MgLuCu2 (P4/mmm)

MgLuCu2 was built from MgYCu2 (Fm-3m) by replacing Y by Lu, then relaxing it anew from a structure of space group P4/mmm.

Our DFT code relaxed the cell in r2SCAN, with our DFT code's soft PAW datasets, plane waves to 500 eV, Gaussian smearing of 0.1 eV. A copy was also relaxed with the hybrid HSE06 (our DFT code), PBEsol (our DFT code) and the machine-learned potential MACE-MPA-0.

Computing times, on virtual CPUs of a shared AMD EPYC server
Method | k-points | One run
r2SCAN (our DFT code) | 11×11×6 | 42 s on 1 CPU
r2SCAN (VASP) | 11×11×6 | not given
PBEsol (our DFT code) | 11×11×6 | 32 s on 1 CPU
r2SCAN+D4 (VASP) | 11×11×6 | not given
r2SCAN-L (VASP) | 11×11×6 | not given
HSE06 (our DFT code) | 9×9×5 | 53 s on 4 CPUs
MACE-MPA-0 | n/a | under 1 s on 1 CPU
One run is the wall time to compute the 4-atom cell from scratch, at fixed geometry with those k-points, plus any analysis of its bands, orbitals and charges, which differs between methods.

The Fermi velocity is from interpolated bands, which at times puts it 10 to 20% too low. HSE06 tends to make a metal's bands too wide and its moments too large, so a GGA is often nearer to measurement. The density of states is a broadened average over interpolated bands, and can be 20% or more from the value at the Fermi level itself.

data_MgLuCu2
_symmetry_space_group_name_H-M 'P4/mmm'
_symmetry_Int_Tables_number 123
_cell_length_a 3.251
_cell_length_b 3.251
_cell_length_c 6.542
_cell_angle_alpha 90
_cell_angle_beta 90
_cell_angle_gamma 90
loop_
_atom_site_label
_atom_site_fract_x
_atom_site_fract_y
_atom_site_fract_z
Mg1 0 0 0.5
Cu1 0.5 0.5 0.2653
Lu1 0 0 0

At 0 K, PBEsol finds no imaginary vibration at the zone centre. In r2SCAN another structure, of space group Fm-3m, lies 40 meV/atom lower.

Property | r2SCAN | HSE06 | PBEsol | MACE-MPA-0
Formation energy (eV/atom) | −0.148 | −0.156 | −0.136 | −0.188
Volume per atom (Å³) | 17.28 | 18.08 | 16.99 | 17.93
Bulk modulus (GPa) | n/a | n/a | 76 | 63
Density of states at E_F (states/eV per atom) | 0.46 | 0.43 | 0.49 | n/a
Shear modulus (GPa) | n/a | n/a | 39 | 36
Debye temperature from elasticity (K) | n/a | n/a | 286 | 277
Highest phonon at Γ (cm⁻¹) | n/a | 239 | 248 | 230
Mean Fermi velocity (10⁵ m/s) | 6.7 | 6.4 | 6.2 | n/a

It has no band gap in r2SCAN. It has none in HSE06 either.